Ca4PBiBr2 (P2/m)

This crystal was derived from Ca4PAsBr2 (P2/m) by replacing As by Bi.

Method
We optimised the atoms and lattice with plane-wave r2SCAN in our DFT code, keeping the symmetry. We then ran the hybrid HSE06 (our DFT code) on the result. For comparison we relaxed it with PBEsol (our DFT code) and r2SCAN+SOC (our DFT code).

Computing times, on virtual CPUs of a shared AMD EPYC server
Method | k-points | One run
r2SCAN (our DFT code) | 4×6×4 | 58 s on 1 CPU
PBEsol (our DFT code) | 4×6×4 | 37 s on 1 CPU
r2SCAN+SOC (our DFT code) | 4×6×4 | 86 s on 2 CPUs
mBEEF (VASP) | 4×6×4 | not given
HSE06 (our DFT code) | 2×3×2 | 40 s on 1 CPU
HISS (our DFT code) | 2×3×2 | 45 s on 1 CPU
One run is the wall time to compute the 8-atom cell from scratch, at fixed geometry with those k-points, plus any analysis of its bands, orbitals and charges, which differs between methods.

The formation energy's elemental references include the Br2 molecule and orthorhombic P.

Structure
The crystal is monoclinic, P2/m (No. 10), with a = 7.563 Å, b = 4.404 Å, c = 7.702 Å, β = 110.1°. Its sites are P 1f (0, 1/2, 1/2); Ca 2m (0.210, 0, 0.723), 2n (0.215, 1/2, 0.260); Bi 1a (0, 0, 0); Br 1e (1/2, 1/2, 0), 1g (1/2, 0, 1/2).

Stability
At 0 K, r2SCAN finds a vibration that is very soft or unstable.

Properties
Property | Method and value
Band gap (eV) | r2SCAN gives 1.08, HSE06 gives 1.31, PBEsol gives 0.60, r2SCAN+SOC gives 0.84
Formation energy (eV/atom) | r2SCAN gives −1.661, PBEsol gives −1.463, r2SCAN+SOC gives −1.653
Volume per atom (Å³) | r2SCAN gives 30.10, PBEsol gives 28.96, r2SCAN+SOC gives 30.04
Bulk modulus (GPa) | PBEsol gives 32
Harmonic-mean hole mass (m_e) | r2SCAN gives 0.47, PBEsol gives 0.35, r2SCAN+SOC gives 0.42
Shear modulus (GPa) | PBEsol gives 18
Debye temperature from elasticity (K) | PBEsol gives 225
Highest TO phonon at Γ (cm⁻¹) | r2SCAN gives 256, PBEsol gives 251

In r2SCAN the gap is direct; the valence edge is mainly Bi p; the conduction edge is mainly Ca d.